Relaxed structures: TiMoC2

Films of TiMoC2 with (10-10) faces were cut to different thicknesses. Each has the bulk's composition, and bare surfaces. Indices refer to the conventional cell of the ordered crystal (R-3m). On the cubic axes of the simpler crystal in which Ti and Mo aren't told apart, (10-10) is of the type {211}. The in-plane lattice was held at the bulk's, and all atoms relaxed.

The (10-10) surface of TiMoC2 (R-3m), 3.5 Å film, relaxed in PBE (GPAW):
16
Lattice="3.0584 0 0 0 15.1392 0 0 0 15.6465" pbc="T T F"
C 0 13.341 6.606
Ti 1.529 4.639 6.734
C 1.529 2.229 6.827
C 0 6.009 6.841
Mo 1.529 12.005 6.903
C 1.529 9.753 7.128
Ti 1.529 0.023 7.184
Mo 1.529 7.67 7.531
Mo 0 2.423 8.116
C 0 0.34 8.518
Ti 0 10.07 8.462
Mo 0 13.227 8.743
C 1.529 4.084 8.806
C 0 7.863 8.82
Ti 0 5.454 8.913
C 1.529 11.891 9.041

The (10-10) surface of TiMoC2 (R-3m), 4.4 Å film, relaxed in PBE (GPAW):
20
Lattice="3.0584 0 0 0 15.1392 0 0 0 16.5287" pbc="T T F"
C 1.529 1.422 6.599
C 1.529 8.738 6.576
Mo 1.529 12.654 6.702
Ti 1.529 5.046 6.833
Ti 0 9.888 7.154
Mo 0 2.407 7.324
C 0 6.221 7.431
C 0 13.84 7.374
C 1.529 11.336 8.081
Ti 1.529 0 8.264
Mo 1.529 7.57 8.264
C 1.529 3.803 8.448
C 0 8.918 9.097
C 0 1.299 9.154
Mo 0 12.732 9.205
Ti 0 5.251 9.375
Ti 1.529 10.094 9.695
Mo 1.529 2.485 9.827
C 1.529 13.718 9.93
C 1.529 6.401 9.952

The (10-10) surface of TiMoC2 (R-3m), 5.3 Å film, relaxed in PBE (GPAW):
24
Lattice="3.0584 0 0 0 15.1392 0 0 0 17.4109" pbc="T T F"
C 1.529 1.504 6.54
C 1.529 8.794 6.653
Mo 1.529 12.596 6.728
Ti 1.529 5.052 6.804
C 0 13.813 7.19
Mo 0 2.394 7.396
C 0 6.213 7.403
Ti 0 9.93 7.4
Ti 1.529 15.126 8.026
Mo 1.529 7.572 8.131
C 1.529 11.335 8.241
C 1.529 3.824 8.374
C 0 1.222 9.037
C 0 8.851 9.17
Mo 0 12.613 9.28
Ti 0 5.06 9.385
Mo 1.529 2.653 10.015
Ti 1.529 10.256 10.011
C 1.529 13.973 10.007
C 1.529 6.372 10.221
Ti 0 15.134 10.607
Mo 0 7.589 10.683
C 0 11.392 10.758
C 0 3.543 10.871
